Relaxed structures: Ga5AlN6

The amount of Zn in Ga5AlN6 was varied, by putting it in place of one Ga atom (site 3 of 5) in cells of 24 and 12 atoms. In each cell the atoms and the lattice relaxed.

Zn substituting for Ga (site 3 of 5) in Ga5AlN6 (Cm), 10% Zn, spin-polarized, relaxed in PBE (VASP):
24
Lattice="3.2012 -5.233 -0.0058 3.1999 5.2322 0.0011 1.5942 0.0101 8.3263" pbc="T T T"
Ga 1.599 -0.007 0.942
Ga 4.798 -0.005 0.941
N 1.603 1.97 0.934
N 4.796 1.972 0.919
Ga 3.2 -2.62 1.862
N 3.199 -0.644 1.897
Ga 3.201 2.617 1.868
N 3.2 4.592 1.9
N 3.161 -3.335 3.668
Al 3.205 -0.009 3.705
Al 6.39 -0.009 3.703
N 3.233 1.896 3.672
Zn 4.8 -2.597 4.611
N 1.597 -0.624 4.574
N 4.798 -0.559 4.581
Ga 4.798 2.616 4.604
Ga 4.796 0.007 6.444
N 4.796 -3.276 6.519
Ga 1.594 0.006 6.454
N 4.794 1.99 6.473
Ga 3.204 -2.605 7.39
N 3.199 -0.636 7.404
N 6.393 -0.638 7.403
Ga 3.189 2.626 7.4

Zn substituting for Ga (site 3 of 5) in Ga5AlN6 (Cm), 20% Zn, relaxed in PBE (VASP):
12
Lattice="-3.1942 0 0 0 -5.2542 -0.0034 -1.5971 0.0102 8.3411" pbc="T T T"
N -1.597 -3.282 0.926
Ga -1.597 -0.01 0.943
Ga -3.194 -2.627 1.862
N -3.194 -0.652 1.9
N -3.194 -3.364 3.65
Al -3.194 -0.019 3.715
Zn -1.597 -2.601 4.626
N -1.597 -0.564 4.593
Ga -1.597 -5.243 6.457
N -1.597 -3.28 6.535
Ga -3.194 -2.613 7.403
N -3.194 -0.642 7.421
